Relaxed structures: BaAl2TiO6

In BaAl2TiO6, every Ba atom was replaced by Mg, Ca or Sr. Each began in the structure of BaAl2TiO6, and the atoms and the lattice relaxed within its symmetry.

MgAl2TiO6 (R-3), relaxed in r2SCAN:
{"group": "R-3", "cell": {"a": 4.924, "c": 14.632}, "sites": [["Al", "6c", 0, 0, 0.1841], ["Mg", "3a", 0, 0, 0], ["O", "18f", 0.0004, 0.6868, 0.0983], ["Ti", "3b", 0, 0, 0.5]]}

MgAl2TiO6 (R-3), relaxed in PBEsol:
{"group": "R-3", "cell": {"a": 4.923, "c": 14.696}, "sites": [["Al", "6c", 0, 0, 0.1839], ["Mg", "3a", 0, 0, 0], ["O", "18f", 0.0017, 0.6875, 0.0983], ["Ti", "3b", 0, 0, 0.5]]}

CaAl2TiO6 (R-3), relaxed in PBEsol:
{"group": "R-3", "cell": {"a": 4.948, "c": 16.532}, "sites": [["Al", "6c", 0, 0, 0.1773], ["Ca", "3a", 0, 0, 0], ["O", "18f", 0.0015, 0.6805, 0.894], ["Ti", "3b", 0, 0, 0.5]]}

SrAl2TiO6 (R-3), relaxed in PBEsol:
{"group": "R-3", "cell": {"a": 4.961, "c": 17.593}, "sites": [["Al", "6c", 0, 0, 0.1749], ["O", "18f", 0.0029, 0.678, 0.8903], ["Sr", "3a", 0, 0, 0], ["Ti", "3b", 0, 0, 0.5]]}

SrAl2TiO6 (R-3), held on the lattice of BaAl2TiO6, relaxed in r2SCAN:
{"group": "R-3", "cell": {"a": 4.978, "c": 18.833}, "sites": [["Al", "6c", 0, 0, 0.1728], ["O", "18f", 0.004, 0.3249, 0.8869], ["Sr", "3a", 0, 0, 0], ["Ti", "3b", 0, 0, 0.5]]}

SrAl2TiO6 (R-3), held on the lattice of BaAl2TiO6, relaxed in PBEsol:
{"group": "R-3", "cell": {"a": 4.976, "c": 18.655}, "sites": [["Al", "6c", 0, 0, 0.173], ["O", "18f", 0.0027, 0.324, 0.8877], ["Sr", "3a", 0, 0, 0], ["Ti", "3b", 0, 0, 0.5]]}
